Relaxed structures from a DFT study of Hf on Cd's site in CdS (P63mc)

They can include metastable forms and reference structures, such as a clean host or a free molecule. Learned potentials proposed many of the starting structures, and made any amorphous part.

A periodic cell (Cd23HfS24, charge +2), relaxed in r2SCAN+rVV10:
48
Lattice="8.2872 0 -6.7361 -4.1436 7.1769 -6.7361 4.1436 7.1769 6.7361" pbc="T T T"
Cd 2.02 8.333 -10.104
S 4.131 4.781 -7.577
S 2.068 8.373 -7.593
S 6.206 8.376 -7.593
Cd 4.074 2.428 -6.709
Cd 2.065 5.983 -6.727
Cd 6.14 6.016 -6.726
Cd 4.138 9.567 -6.726
Cd 8.28 9.558 -6.725
Cd 6.211 13.073 -6.73
S 8.294 2.391 -4.352
S 4.149 2.412 -4.186
S -2.079 5.976 -4.186
S 2.071 6.001 -4.191
S 6.214 5.985 -4.216
S 0.01 9.577 -4.216
S 4.15 9.575 -4.204
S 8.284 9.563 -4.189
S 6.227 13.158 -4.219
Cd 0.015 4.787 -3.453
Cd 4.14 4.815 -3.376
Cd 8.28 4.854 -3.371
Cd -1.995 8.346 -3.368
Cd 2.088 8.391 -3.365
Cd 6.209 8.377 -3.368
Cd 8.278 11.947 -3.371
Cd 0.032 11.957 -3.371
Cd 4.162 11.955 -3.368
S 8.277 4.777 -0.859
S 1.968 1.244 -0.796
S -0.004 4.672 -0.799
S 4.141 4.786 -0.846
S 2.055 8.359 -0.83
S 6.222 8.358 -0.833
S 10.441 8.424 -0.795
S -0.003 11.949 -0.841
S 4.142 11.973 -0.833
Hf -0.006 2.391 -0.024
Cd 4.202 2.432 0.01
Cd 2.135 6.008 0.031
Cd 6.212 5.974 0.009
Cd 4.14 9.565 -0.03
Cd 2.063 13.075 0.027
S 6.234 5.977 2.546
S 4.149 9.568 2.53
S 2.088 5.97 2.552
Cd 2.072 8.378 3.282
Cd 6.221 8.366 3.283

A periodic cell (Cd47HfS48, charge +2), relaxed in r2SCAN+rVV10:
96
Lattice="0 0 13.4722 12.4308 7.1769 0 0 14.3539 0" pbc="T T T"
Cd 2.145 6.022 0.024
Cd 6.216 5.981 0.001
Cd 8.215 9.609 0.023
Cd 2.068 13.068 0.024
Cd 6.211 13.155 0.002
Cd 10.282 13.197 0.017
Cd 12.428 16.741 0.001
Cd 4.218 16.788 0.015
Cd 10.357 20.246 0.016
S 0.004 2.392 2.379
S 4.148 2.406 2.528
S 2.085 5.973 2.534
S 6.227 5.985 2.527
S 0.005 9.563 2.527
S 4.149 9.57 2.516
S 8.296 9.582 2.534
S 10.353 13.15 2.529
S 2.064 13.155 2.534
S 6.213 13.161 2.528
S 8.293 16.746 2.514
S 10.376 20.329 2.528
Cd 4.171 4.798 3.387
Cd 0.001 4.864 3.384
Cd 10.298 8.331 3.384
Cd 2.082 8.387 3.37
Cd 6.208 8.373 3.37
Cd 0.004 11.936 3.387
Cd 4.155 11.951 3.37
Cd 8.269 11.975 3.388
Cd 2.149 15.514 3.385
Cd 6.234 15.549 3.367
Cd 10.359 15.562 3.368
Cd 8.285 19.128 3.367
S 2.065 1.204 5.893
S 0.003 4.772 5.893
S 4.146 4.784 5.91
S 2.076 8.371 5.897
S 6.221 8.376 5.897
S 10.374 8.379 5.893
S 0.002 11.963 5.911
S 4.143 11.962 5.897
S 8.292 11.962 5.912
S 10.362 15.545 5.895
S 6.216 15.552 5.894
S 8.294 19.14 5.895
Cd 0.004 2.392 6.732
Cd 2.079 5.987 6.72
Cd 6.223 5.983 6.716
Cd 0.003 9.564 6.717
Cd 4.147 9.569 6.722
Cd 8.284 9.57 6.721
Cd 2.078 13.152 6.721
Cd 6.214 13.16 6.718
Cd 10.359 13.163 6.724
Cd 4.156 16.747 6.723
Cd 8.29 16.746 6.716
Cd 10.359 20.329 6.723
S 0.008 2.393 9.285
S 2.083 5.986 9.27
S 6.226 5.984 9.252
S 0.006 9.563 9.252
S 4.15 9.569 9.26
S 8.289 9.571 9.271
S 2.079 13.152 9.271
S 6.216 13.16 9.253
S 10.364 13.158 9.273
S 4.154 16.747 9.273
S 8.294 16.746 9.255
S 10.364 20.332 9.273
Cd 0.011 4.805 10.008
Cd 10.348 8.366 10.005
Cd 2.096 15.538 10.006
Cd 4.165 4.794 10.063
Cd 2.079 8.387 10.077
Cd 6.209 8.368 10.076
Cd 0.005 11.943 10.062
Cd 4.159 11.953 10.077
Cd 8.277 11.97 10.063
Cd 6.235 15.545 10.074
Cd 10.363 15.561 10.072
Cd 8.282 19.13 10.072
S 4.14 4.783 12.607
S 8.284 4.793 12.616
S 2.06 8.367 12.62
S 6.226 8.367 12.62
S -0.001 11.96 12.607
S 4.141 11.97 12.62
S 8.286 11.957 12.607
S 6.206 15.539 12.617
S 10.367 15.541 12.616
S 1.977 1.247 12.673
S 0 4.673 12.674
S 10.457 8.428 12.671
Hf 0.004 2.392 13.444
Cd 4.143 9.567 13.458
Cd 8.286 16.744 13.456

A periodic cell (Cd23HfS24, charge +2), relaxed in HSE06:
48
Lattice="8.2872 0 -6.7361 -4.1436 7.1769 -6.7361 4.1436 7.1769 6.7361" pbc="T T T"
Cd 2.02 8.333 -10.104
S 4.131 4.781 -7.577
S 2.068 8.373 -7.593
S 6.206 8.376 -7.593
Cd 4.074 2.428 -6.709
Cd 2.065 5.983 -6.727
Cd 6.14 6.016 -6.726
Cd 4.138 9.567 -6.726
Cd 8.28 9.558 -6.725
Cd 6.211 13.073 -6.73
S 8.294 2.391 -4.352
S 4.149 2.412 -4.186
S -2.079 5.976 -4.186
S 2.071 6.001 -4.191
S 6.214 5.985 -4.216
S 0.01 9.577 -4.216
S 4.15 9.575 -4.204
S 8.284 9.563 -4.189
S 6.227 13.158 -4.219
Cd 0.015 4.787 -3.453
Cd 4.14 4.815 -3.376
Cd 8.28 4.854 -3.371
Cd -1.995 8.346 -3.368
Cd 2.088 8.391 -3.365
Cd 6.209 8.377 -3.368
Cd 8.278 11.947 -3.371
Cd 0.032 11.957 -3.371
Cd 4.162 11.955 -3.368
S 8.277 4.777 -0.859
S 1.968 1.244 -0.796
S -0.004 4.672 -0.799
S 4.141 4.786 -0.846
S 2.055 8.359 -0.83
S 6.222 8.358 -0.833
S 10.441 8.424 -0.795
S -0.003 11.949 -0.841
S 4.142 11.973 -0.833
Hf -0.006 2.391 -0.024
Cd 4.202 2.432 0.01
Cd 2.135 6.008 0.031
Cd 6.212 5.974 0.009
Cd 4.14 9.565 -0.03
Cd 2.063 13.075 0.027
S 6.234 5.977 2.546
S 4.149 9.568 2.53
S 2.088 5.97 2.552
Cd 2.072 8.378 3.282
Cd 6.221 8.366 3.283

A periodic cell (Cd23HfS24, charge +1, net moment 1 μB), relaxed in HSE06:
48
Lattice="8.2872 0 -6.7361 -4.1436 7.1769 -6.7361 4.1436 7.1769 6.7361" pbc="T T T"
Cd 2.063 8.344 -10.101
S 4.128 4.776 -7.573
S 2.08 8.367 -7.576
S 6.197 8.379 -7.595
Cd 2.066 5.978 -6.732
Cd 6.156 6.01 -6.737
Cd 0.054 9.591 -6.729
Cd 4.137 9.574 -6.724
Cd 8.269 9.563 -6.736
Cd 6.202 13.12 -6.739
S 8.281 2.39 -4.303
S 4.153 2.398 -4.178
S -2.077 5.979 -4.192
S 2.082 5.997 -4.199
S 6.219 5.985 -4.212
S 0.014 9.58 -4.203
S 4.147 9.574 -4.198
S 8.279 9.567 -4.201
S 6.217 13.151 -4.217
Cd 0.018 4.799 -3.428
Cd 4.149 4.8 -3.373
Cd 8.292 4.813 -3.382
Cd -2.029 8.366 -3.38
Cd 2.084 8.383 -3.365
Cd 6.21 8.374 -3.367
Cd 0.024 11.965 -3.368
Cd 4.156 11.957 -3.363
Cd 8.28 11.954 -3.37
S 8.277 4.784 -0.856
S 2.057 1.201 -0.803
S -0.024 4.734 -0.834
S 4.139 4.786 -0.838
S 2.048 8.361 -0.828
S 6.204 8.359 -0.832
S 10.389 8.419 -0.825
S -0.011 11.956 -0.836
S 4.141 11.955 -0.827
Hf 0.03 2.384 -0.065
Cd 2.103 5.993 0.01
Cd 6.209 5.976 0.006
Cd 4.131 9.555 -0.012
Cd 8.233 9.577 0.026
Cd 2.068 13.092 0.017
S 2.086 5.975 2.537
S 6.231 5.983 2.544
S 4.143 9.57 2.539
Cd 2.06 8.372 3.318
Cd 6.221 8.374 3.317

A periodic cell (Cd23HfS24, charge +2), relaxed in DD-RSH-CAM:
48
Lattice="8.2872 0 -6.7361 -4.1436 7.1769 -6.7361 4.1436 7.1769 6.7361" pbc="T T T"
Cd 2.02 8.333 -10.104
S 4.131 4.781 -7.577
S 2.068 8.373 -7.593
S 6.206 8.376 -7.593
Cd 4.074 2.428 -6.709
Cd 2.065 5.983 -6.727
Cd 6.14 6.016 -6.726
Cd 4.138 9.567 -6.726
Cd 8.28 9.558 -6.725
Cd 6.211 13.073 -6.73
S 8.294 2.391 -4.352
S 4.149 2.412 -4.186
S -2.079 5.976 -4.186
S 2.071 6.001 -4.191
S 6.214 5.985 -4.216
S 0.01 9.577 -4.216
S 4.15 9.575 -4.204
S 8.284 9.563 -4.189
S 6.227 13.158 -4.219
Cd 0.015 4.787 -3.453
Cd 4.14 4.815 -3.376
Cd 8.28 4.854 -3.371
Cd -1.995 8.346 -3.368
Cd 2.088 8.391 -3.365
Cd 6.209 8.377 -3.368
Cd 8.278 11.947 -3.371
Cd 0.032 11.957 -3.371
Cd 4.162 11.955 -3.368
S 8.277 4.777 -0.859
S 1.968 1.244 -0.796
S -0.004 4.672 -0.799
S 4.141 4.786 -0.846
S 2.055 8.359 -0.83
S 6.222 8.358 -0.833
S 10.441 8.424 -0.795
S -0.003 11.949 -0.841
S 4.142 11.973 -0.833
Hf -0.006 2.391 -0.024
Cd 4.202 2.432 0.01
Cd 2.135 6.008 0.031
Cd 6.212 5.974 0.009
Cd 4.14 9.565 -0.03
Cd 2.063 13.075 0.027
S 6.234 5.977 2.546
S 4.149 9.568 2.53
S 2.088 5.97 2.552
Cd 2.072 8.378 3.282
Cd 6.221 8.366 3.283

A periodic cell (Cd23HfS24, charge +1, net moment 1 μB), relaxed in DD-RSH-CAM:
48
Lattice="8.2872 0 -6.7361 -4.1436 7.1769 -6.7361 4.1436 7.1769 6.7361" pbc="T T T"
Cd 2.029 8.333 -10.101
S 4.133 4.78 -7.575
S 2.071 8.373 -7.59
S 6.209 8.377 -7.598
Cd 4.073 2.421 -6.706
Cd 2.068 5.989 -6.728
Cd 6.14 6.019 -6.733
Cd 0.061 9.602 -6.725
Cd 4.137 9.565 -6.731
Cd 8.277 9.56 -6.726
Cd 6.202 13.079 -6.733
S 8.284 2.387 -4.369
S 4.151 2.408 -4.18
S -2.078 5.977 -4.192
S 2.076 6 -4.191
S 6.219 5.984 -4.224
S 0.005 9.578 -4.208
S 4.151 9.575 -4.206
S 8.29 9.561 -4.185
S 6.226 13.156 -4.221
Cd 0.016 4.789 -3.451
Cd 4.144 4.811 -3.37
Cd 8.278 4.841 -3.377
Cd -2.01 8.35 -3.373
Cd 2.085 8.392 -3.365
Cd 6.207 8.376 -3.367
Cd 0.032 11.959 -3.366
Cd 4.163 11.955 -3.365
Cd 8.279 11.952 -3.369
S 8.277 4.774 -0.868
S 1.986 1.246 -0.797
S -0.008 4.68 -0.806
S 4.136 4.784 -0.839
S 2.046 8.353 -0.827
S 6.218 8.354 -0.834
S 10.44 8.428 -0.785
S -0.006 11.954 -0.835
S 4.142 11.973 -0.828
Hf 0.005 2.392 -0.05
Cd 2.129 6.003 0.036
Cd 6.214 5.97 0.009
Cd 4.136 9.561 -0.036
Cd 2.065 13.082 0.023
S 6.236 5.981 2.549
S 4.15 9.568 2.527
S 2.085 5.975 2.563
Cd 2.077 8.38 3.299
Cd 6.223 8.369 3.291

A periodic cell (Cd23HfS24, charge +1, net moment 1 μB), relaxed in DD-RSH-CAM:
48
Lattice="8.2872 0 -6.7361 -4.1436 7.1769 -6.7361 4.1436 7.1769 6.7361" pbc="T T T"
Cd 2.074 8.352 -10.112
S 4.131 4.774 -7.571
S 2.081 8.369 -7.584
S 6.197 8.378 -7.595
Cd 4.101 2.399 -6.712
Cd 2.068 5.98 -6.733
Cd 6.163 6.007 -6.737
Cd 0.049 9.586 -6.733
Cd 4.138 9.577 -6.728
Cd 8.266 9.565 -6.738
Cd 6.202 13.132 -6.741
S 8.289 2.39 -4.317
S 4.155 2.397 -4.18
S -2.078 5.983 -4.19
S 2.081 5.994 -4.197
S 6.223 5.981 -4.211
S 0.01 9.579 -4.207
S 4.148 9.574 -4.199
S 8.279 9.567 -4.202
S 6.221 13.157 -4.217
Cd 0.013 4.8 -3.419
Cd 4.151 4.798 -3.374
Cd 8.294 4.801 -3.386
Cd -2.038 8.372 -3.382
Cd 2.081 8.383 -3.366
Cd 6.212 8.371 -3.367
Cd 0.019 11.965 -3.369
Cd 4.158 11.96 -3.365
Cd 8.281 11.954 -3.369
S 8.28 4.787 -0.856
S 2.045 1.201 -0.792
S -0.03 4.725 -0.828
S 4.135 4.782 -0.837
S 2.048 8.36 -0.827
S 6.209 8.362 -0.828
S 10.398 8.424 -0.83
S -0.013 11.962 -0.835
S 4.144 11.953 -0.826
Hf 0.02 2.385 -0.063
Cd 2.092 5.986 0.007
Cd 6.209 5.974 0.005
Cd 4.132 9.553 -0.006
Cd 2.068 13.094 0.017
S 2.082 5.972 2.534
S 6.229 5.984 2.546
S 4.145 9.57 2.551
Cd 2.058 8.369 3.321
Cd 6.224 8.374 3.329
